Computed properties of NbMoTiVSi4 (Pmm2)

NbMoTiVSi4 was modelled from Nb2TiVSi4 (Pmm2; itself made from TiSi by substitution) by making a 1 + 1 superlattice of Nb and Mo (001) planes (on the ordered crystal's own axes).

How was it computed?
Structure relaxed by PBEsol in the program Quantum ESPRESSO. Also run on that structure: r2SCAN (GPAW). Relaxed separately: the machine-learned potential MACE-MPA-0.

Computing times, on virtual CPUs of a shared server
Method | k-points | One run
PBEsol (Quantum ESPRESSO) | 11×8×5 | 5.5 min on 8 CPUs
r2SCAN (GPAW) | 11×8×5 | not given
MACE-MPA-0 | n/a | under 1 s on 1 CPU
One run is the wall time to compute the 8-atom cell from scratch, at fixed geometry with those k-points, plus any analysis of its bands, orbitals and charges, which differs between methods.

The density of states is a broadened average over interpolated bands, and can be 20% or more from the value at the Fermi level itself.

Where are the atoms?
The crystal is orthorhombic (Pmm2). Its primitive cell in POSCAR format:
NbMoTiVSi4
1.0
-3.09 0 0
0 0 -4.7417
0 -7.8562 0
Si Ti V Mo Nb
4 1 1 1 1
Direct
0 0.3835 0.2375
0 0.3835 0.7625
0.5 0.8796 0.7491
0.5 0.8796 0.2509
0 0.0114 0
0.5 0.5219 0
0 0.0199 0.5
0.5 0.5147 0.5

What is known of its stability?
At 0 K, MACE-MPA-0 finds it unstable, with imaginary vibration at the zone centre (down to 160i cm⁻¹).

What does the calculation predict?
Formation energy (eV/atom): PBEsol gives −0.401, MACE-MPA-0 gives −0.307
Volume per atom (Å³): PBEsol gives 14.39, MACE-MPA-0 gives 14.54
Density of states within 0.4 eV of E_F (states/eV per atom): PBEsol gives 0.58, r2SCAN gives 0.51

It has no band gap in PBEsol.